Relaxed structures: Al6N3P2As

Hydrostatic pressure was applied to Al6N3P2As. The atoms and the lattice relaxed at each pressure.

Al6N3P2As (Pmm2), unstable to distortion according to a learned potential, relaxed in r2SCAN (VASP):
{"group": "Pmm2", "cell": {"a": 3.056, "b": 4.744, "c": 10.279}, "sites": [["Al", "1a", 0, 0, 0.3302], ["Al", "1a", 0, 0, 0.7184], ["Al", "1a", 0, 0, 0.9804], ["Al", "1d", 0.5, 0.5, 0.1608], ["Al", "1d", 0.5, 0.5, 0.433], ["Al", "1d", 0.5, 0.5, 0.881], ["As", "1b", 0, 0.5, 0.6708], ["N", "1b", 0, 0.5, 0.3099], ["N", "1b", 0, 0.5, 0.9986], ["N", "1c", 0.5, 0, 0.8556], ["P", "1c", 0.5, 0, 0.1565], ["P", "1c", 0.5, 0, 0.5048]]}

Al6N3P2As (Pmm2), at 4 GPa, relaxed in r2SCAN (VASP):
{"group": "Pmm2", "cell": {"a": 3.08, "b": 4.696, "c": 9.977}, "sites": [["Al", "1a", 0, 0, 0.3357], ["Al", "1a", 0, 0, 0.7144], ["Al", "1a", 0, 0, 0.9816], ["Al", "1d", 0.5, 0.5, 0.1599], ["Al", "1d", 0.5, 0.5, 0.4374], ["Al", "1d", 0.5, 0.5, 0.8749], ["As", "1b", 0, 0.5, 0.6641], ["N", "1b", 0, 0.5, 0.311], ["N", "1b", 0, 0.5, 0.9957], ["N", "1c", 0.5, 0, 0.8546], ["P", "1c", 0.5, 0, 0.1598], ["P", "1c", 0.5, 0, 0.5111]]}

Al6N3P2As (Pmm2), at 4 GPa, relaxed in PBEsol (VASP):
{"group": "Pmm2", "cell": {"a": 3.007, "b": 4.687, "c": 10.271}, "sites": [["Al", "1a", 0, 0, 0.3329], ["Al", "1a", 0, 0, 0.7192], ["Al", "1a", 0, 0, 0.9796], ["Al", "1d", 0.5, 0.5, 0.1594], ["Al", "1d", 0.5, 0.5, 0.4336], ["Al", "1d", 0.5, 0.5, 0.879], ["As", "1b", 0, 0.5, 0.6667], ["N", "1b", 0, 0.5, 0.3091], ["N", "1b", 0, 0.5, 0.9997], ["N", "1c", 0.5, 0, 0.8549], ["P", "1c", 0.5, 0, 0.1567], ["P", "1c", 0.5, 0, 0.5093]]}

Al6N3P2As (Pmm2), at 8 GPa, relaxed in r2SCAN (VASP):
{"group": "Pmm2", "cell": {"a": 3.062, "b": 4.648, "c": 9.899}, "sites": [["Al", "1a", 0, 0, 0.3365], ["Al", "1a", 0, 0, 0.7146], ["Al", "1a", 0, 0, 0.9822], ["Al", "1d", 0.5, 0.5, 0.1589], ["Al", "1d", 0.5, 0.5, 0.4376], ["Al", "1d", 0.5, 0.5, 0.8733], ["As", "1b", 0, 0.5, 0.663], ["N", "1b", 0, 0.5, 0.3108], ["N", "1b", 0, 0.5, 0.9956], ["N", "1c", 0.5, 0, 0.8546], ["P", "1c", 0.5, 0, 0.1604], ["P", "1c", 0.5, 0, 0.5125]]}

Al6N3P2As (Pmm2), at 8 GPa, relaxed in PBEsol (VASP):
{"group": "Pmm2", "cell": {"a": 2.981, "b": 4.642, "c": 10.202}, "sites": [["Al", "1a", 0, 0, 0.3335], ["Al", "1a", 0, 0, 0.7192], ["Al", "1a", 0, 0, 0.9799], ["Al", "1d", 0.5, 0.5, 0.1588], ["Al", "1d", 0.5, 0.5, 0.4341], ["Al", "1d", 0.5, 0.5, 0.8778], ["As", "1b", 0, 0.5, 0.6656], ["N", "1b", 0, 0.5, 0.3089], ["N", "1b", 0, 0.5, 0.9999], ["N", "1c", 0.5, 0, 0.8546], ["P", "1c", 0.5, 0, 0.157], ["P", "1c", 0.5, 0, 0.5107]]}

Al6N3P2As (Pmm2), at 16 GPa, relaxed in r2SCAN (VASP):
{"group": "Pmm2", "cell": {"a": 3.027, "b": 4.57, "c": 9.767}, "sites": [["Al", "1a", 0, 0, 0.3378], ["Al", "1a", 0, 0, 0.7155], ["Al", "1a", 0, 0, 0.9834], ["Al", "1d", 0.5, 0.5, 0.1572], ["Al", "1d", 0.5, 0.5, 0.4376], ["Al", "1d", 0.5, 0.5, 0.8708], ["As", "1b", 0, 0.5, 0.6612], ["N", "1b", 0, 0.5, 0.3101], ["N", "1b", 0, 0.5, 0.9955], ["N", "1c", 0.5, 0, 0.8548], ["P", "1c", 0.5, 0, 0.1614], ["P", "1c", 0.5, 0, 0.5148]]}

Al6N3P2As (Pmm2), at 16 GPa, relaxed in PBEsol (VASP):
{"group": "Pmm2", "cell": {"a": 2.93, "b": 4.566, "c": 10.099}, "sites": [["Al", "1a", 0, 0, 0.3348], ["Al", "1a", 0, 0, 0.7193], ["Al", "1a", 0, 0, 0.9801], ["Al", "1d", 0.5, 0.5, 0.1579], ["Al", "1d", 0.5, 0.5, 0.4347], ["Al", "1d", 0.5, 0.5, 0.876], ["As", "1b", 0, 0.5, 0.664], ["N", "1b", 0, 0.5, 0.0003], ["N", "1b", 0, 0.5, 0.3084], ["N", "1c", 0.5, 0, 0.8543], ["P", "1c", 0.5, 0, 0.1575], ["P", "1c", 0.5, 0, 0.5129]]}
